Relaxed structures: YCu2Zn3

In YCu2Zn3, one Cu atom in 12 was replaced by Cd, Pt or Au. All runs used one cell of 36 atoms, in which the atoms and the lattice relaxed.

YCu2Zn3 (P6/mmm), relaxed in HSE06:
{"group": "P6/mmm", "cell": {"a": 5.174, "c": 4.203}, "sites": [["Cu", "2c", "1/3", "2/3", 0], ["Y", "1a", 0, 0, 0], ["Zn", "3g", 0, 0.5, 0.5]]}

YCu2Zn3 (P6/mmm), relaxed in HSE12s:
{"group": "P6/mmm", "cell": {"a": 5.201, "c": 4.213}, "sites": [["Cu", "2c", "1/3", "2/3", 0], ["Y", "1a", 0, 0, 0], ["Zn", "3g", 0, 0.5, 0.5]]}

Cd substituting for Cu in YCu2Zn3 (P6/mmm), 1 in 12, relaxed in r2SCAN:
{"group": "P-62m", "cell": {"a": 8.902, "c": 8.352}, "sites": [["Cd", "1a", 0, 0, 0], ["Cu", "1b", 0, 0, 0.5], ["Cu", "2c", "1/3", "2/3", 0], ["Cu", "2d", "1/3", "2/3", 0.5], ["Cu", "3f", 0, 0.3278, 0], ["Cu", "3g", 0, 0.3397, 0.5], ["Y", "3f", 0, 0.6549, 0], ["Y", "3g", 0, 0.6669, 0.5], ["Zn", "6i", 0, 0.171, 0.2618], ["Zn", "12l", 0.1667, 0.5012, 0.2495]]}

Cd substituting for Cu in YCu2Zn3 (P6/mmm), 1 in 12, relaxed in PBEsol:
{"group": "P-62m", "cell": {"a": 8.834, "c": 8.312}, "sites": [["Cd", "1a", 0, 0, 0], ["Cu", "1b", 0, 0, 0.5], ["Cu", "2c", "1/3", "2/3", 0], ["Cu", "2d", "1/3", "2/3", 0.5], ["Cu", "3f", 0, 0.3278, 0], ["Cu", "3g", 0, 0.3402, 0.5], ["Y", "3f", 0, 0.6551, 0], ["Y", "3g", 0, 0.6672, 0.5], ["Zn", "6i", 0, 0.1709, 0.2616], ["Zn", "12l", 0.1667, 0.5012, 0.2494]]}

Cd substituting for Cu in YCu2Zn3 (P6/mmm), 1 in 12, relaxed in HSE06:
{"group": "P-62m", "cell": {"a": 9.0, "c": 8.481}, "sites": [["Cd", "1a", 0, 0, 0], ["Cu", "1b", 0, 0, 0.5], ["Cu", "2c", "1/3", "2/3", 0], ["Cu", "2d", "1/3", "2/3", 0.5], ["Cu", "3f", 0, 0.3273, 0], ["Cu", "3g", 0, 0.3385, 0.5], ["Y", "3f", 0, 0.6544, 0], ["Y", "3g", 0, 0.6666, 0.5], ["Zn", "6i", 0, 0.1707, 0.2613], ["Zn", "12l", 0.1664, 0.5015, 0.2497]]}

Cd substituting for Cu in YCu2Zn3 (P6/mmm), 1 in 12, relaxed in HSE12s:
{"group": "P-62m", "cell": {"a": 9.044, "c": 8.503}, "sites": [["Cd", "1a", 0, 0, 0], ["Cu", "1b", 0, 0, 0.5], ["Cu", "2c", "1/3", "2/3", 0], ["Cu", "2d", "1/3", "2/3", 0.5], ["Cu", "3f", 0, 0.6728, 0], ["Cu", "3g", 0, 0.6616, 0.5], ["Y", "3f", 0, 0.3454, 0], ["Y", "3g", 0, 0.3332, 0.5], ["Zn", "6i", 0, 0.8294, 0.2612], ["Zn", "12l", 0.1665, 0.6651, 0.2497]]}

Pt substituting for Cu in YCu2Zn3 (P6/mmm), 1 in 12, relaxed in r2SCAN:
{"group": "P-62m", "cell": {"a": 8.877, "c": 8.32}, "sites": [["Cu", "1b", 0, 0, 0.5], ["Cu", "2c", "1/3", "2/3", 0], ["Cu", "2d", "1/3", "2/3", 0.5], ["Cu", "3f", 0, 0.3376, 0], ["Cu", "3g", 0, 0.3325, 0.5], ["Pt", "1a", 0, 0, 0], ["Y", "3f", 0, 0.6683, 0], ["Y", "3g", 0, 0.664, 0.5], ["Zn", "6i", 0, 0.1694, 0.254], ["Zn", "12l", 0.1659, 0.5021, 0.2503]]}

Pt substituting for Cu in YCu2Zn3 (P6/mmm), 1 in 12, relaxed in PBEsol:
{"group": "P-62m", "cell": {"a": 8.814, "c": 8.279}, "sites": [["Cu", "1b", 0, 0, 0.5], ["Cu", "2c", "1/3", "2/3", 0], ["Cu", "2d", "1/3", "2/3", 0.5], ["Cu", "3f", 0, 0.6629, 0], ["Cu", "3g", 0, 0.6669, 0.5], ["Pt", "1a", 0, 0, 0], ["Y", "3f", 0, 0.3318, 0], ["Y", "3g", 0, 0.3356, 0.5], ["Zn", "6i", 0, 0.8306, 0.2542], ["Zn", "12l", 0.1659, 0.6639, 0.2502]]}

Pt substituting for Cu in YCu2Zn3 (P6/mmm), 1 in 12, relaxed in HSE06:
{"group": "P-62m", "cell": {"a": 8.979, "c": 8.432}, "sites": [["Cu", "1b", 0, 0, 0.5], ["Cu", "2c", "1/3", "2/3", 0], ["Cu", "2d", "1/3", "2/3", 0.5], ["Cu", "3f", 0, 0.6625, 0], ["Cu", "3g", 0, 0.6689, 0.5], ["Pt", "1a", 0, 0, 0], ["Y", "3f", 0, 0.33, 0], ["Y", "3g", 0, 0.3362, 0.5], ["Zn", "6i", 0, 0.831, 0.2522], ["Zn", "12l", 0.1656, 0.6632, 0.2506]]}

Pt substituting for Cu in YCu2Zn3 (P6/mmm), 1 in 12, relaxed in HSE12s:
{"group": "P-62m", "cell": {"a": 9.021, "c": 8.451}, "sites": [["Cu", "1b", 0, 0, 0.5], ["Cu", "2c", "1/3", "2/3", 0], ["Cu", "2d", "1/3", "2/3", 0.5], ["Cu", "3f", 0, 0.6621, 0], ["Cu", "3g", 0, 0.669, 0.5], ["Pt", "1a", 0, 0, 0], ["Y", "3f", 0, 0.3291, 0], ["Y", "3g", 0, 0.336, 0.5], ["Zn", "6i", 0, 0.8312, 0.2517], ["Zn", "12l", 0.1658, 0.6637, 0.2507]]}

Au substituting for Cu in YCu2Zn3 (P6/mmm), 1 in 12, relaxed in r2SCAN:
{"group": "P-62m", "cell": {"a": 8.885, "c": 8.34}, "sites": [["Au", "1a", 0, 0, 0], ["Cu", "1b", 0, 0, 0.5], ["Cu", "2c", "1/3", "2/3", 0], ["Cu", "2d", "1/3", "2/3", 0.5], ["Cu", "3f", 0, 0.6652, 0], ["Cu", "3g", 0, 0.6631, 0.5], ["Y", "3f", 0, 0.3369, 0], ["Y", "3g", 0, 0.3346, 0.5], ["Zn", "6i", 0, 0.8298, 0.2582], ["Zn", "12l", 0.1666, 0.6652, 0.2497]]}

Au substituting for Cu in YCu2Zn3 (P6/mmm), 1 in 12, relaxed in PBEsol:
{"group": "P-62m", "cell": {"a": 8.821, "c": 8.296}, "sites": [["Au", "1a", 0, 0, 0], ["Cu", "1b", 0, 0, 0.5], ["Cu", "2c", "1/3", "2/3", 0], ["Cu", "2d", "1/3", "2/3", 0.5], ["Cu", "3f", 0, 0.3341, 0], ["Cu", "3g", 0, 0.3373, 0.5], ["Y", "3f", 0, 0.6629, 0], ["Y", "3g", 0, 0.6658, 0.5], ["Zn", "6i", 0, 0.1701, 0.2581], ["Zn", "12l", 0.1665, 0.5014, 0.2497]]}

Au substituting for Cu in YCu2Zn3 (P6/mmm), 1 in 12, relaxed in HSE06:
{"group": "P-62m", "cell": {"a": 8.985, "c": 8.456}, "sites": [["Au", "1a", 0, 0, 0], ["Cu", "1b", 0, 0, 0.5], ["Cu", "2c", "1/3", "2/3", 0], ["Cu", "2d", "1/3", "2/3", 0.5], ["Cu", "3f", 0, 0.3342, 0], ["Cu", "3g", 0, 0.3357, 0.5], ["Y", "3f", 0, 0.6636, 0], ["Y", "3g", 0, 0.6653, 0.5], ["Zn", "6i", 0, 0.1697, 0.257], ["Zn", "12l", 0.1663, 0.5017, 0.2499]]}

Au substituting for Cu in YCu2Zn3 (P6/mmm), 1 in 12, relaxed in HSE12s:
{"group": "P-62m", "cell": {"a": 9.027, "c": 8.479}, "sites": [["Au", "1a", 0, 0, 0], ["Cu", "1b", 0, 0, 0.5], ["Cu", "2c", "1/3", "2/3", 0], ["Cu", "2d", "1/3", "2/3", 0.5], ["Cu", "3f", 0, 0.6659, 0], ["Cu", "3g", 0, 0.6645, 0.5], ["Y", "3f", 0, 0.336, 0], ["Y", "3g", 0, 0.3346, 0.5], ["Zn", "6i", 0, 0.8305, 0.2566], ["Zn", "12l", 0.1664, 0.6648, 0.25]]}
